Monoclinic Sc4Ga3AlN8 from first principles

Sc4Ga3AlN8 was modelled from Sc4In3AlN8 (Cm; itself made from ScN by substitution) by replacing In by Ga.

We optimised the atoms and lattice with plane-wave PBEsol in VASP, keeping the symmetry. We then ran r2SCAN+rVV10 (VASP) on the result. For comparison we relaxed it with the machine-learned potential PET-MAD-S 1.6+D3(BJ).

Computing times, on virtual CPUs of a shared server
Method | k-points | One run
PBEsol (VASP) | 8×5×8 | 3.7 min on 6 CPUs
r2SCAN+rVV10 (VASP) | 8×5×8 | 4.7 min on 12 CPUs
PET-MAD-S 1.6+D3(BJ) | n/a | under 1 s on 1 CPU
One run is the wall time to compute the 16-atom cell from scratch, at fixed geometry with those k-points, plus any analysis of its bands, orbitals and charges, which differs between methods.

data_Sc4Ga3AlN8
_symmetry_space_group_name_H-M 'Cm'
_symmetry_Int_Tables_number 8
_cell_length_a 19.942
_cell_length_b 3.077
_cell_length_c 5.329
_cell_angle_alpha 90
_cell_angle_beta 95.11
_cell_angle_gamma 90
loop_
_atom_site_label
_atom_site_fract_x
_atom_site_fract_y
_atom_site_fract_z
N1 0.9357 0 0.3058
N2 0.3187 0 0.4332
N3 0.6881 0 0.5635
N4 0.0565 0 0.6849
N5 0.4362 0 0.8175
N6 0.8194 0 0.9459
N7 0.1874 0 0.0615
N8 0.5574 0 0.1864
Al1 0.3775 0 0.1261
Sc1 0.7535 0 0.2508
Sc2 0.1218 0 0.374
Sc3 0.2542 0 0.7516
Sc4 0.6218 0 0.8738
Ga1 0.9981 0 0.9998
Ga2 0.4974 0 0.4993
Ga3 0.8764 0 0.6259

At 0 K, PET-MAD-S 1.6+D3(BJ) finds no imaginary vibration in a supercell of 64 atoms.

Property | Method and value
Band gap (eV) | PBEsol gives 0.70, r2SCAN+rVV10 gives 1.18
Formation energy (eV/atom) | PBEsol gives −1.247, PET-MAD-S 1.6+D3(BJ) gives −1.425
Volume per atom (Å³) | PBEsol gives 10.18, PET-MAD-S 1.6+D3(BJ) gives 10.05
Bulk modulus (GPa) | PET-MAD-S 1.6+D3(BJ) gives 239

In PBEsol the gap is indirect; the valence edge is mainly N p; the conduction edge is mainly Sc d.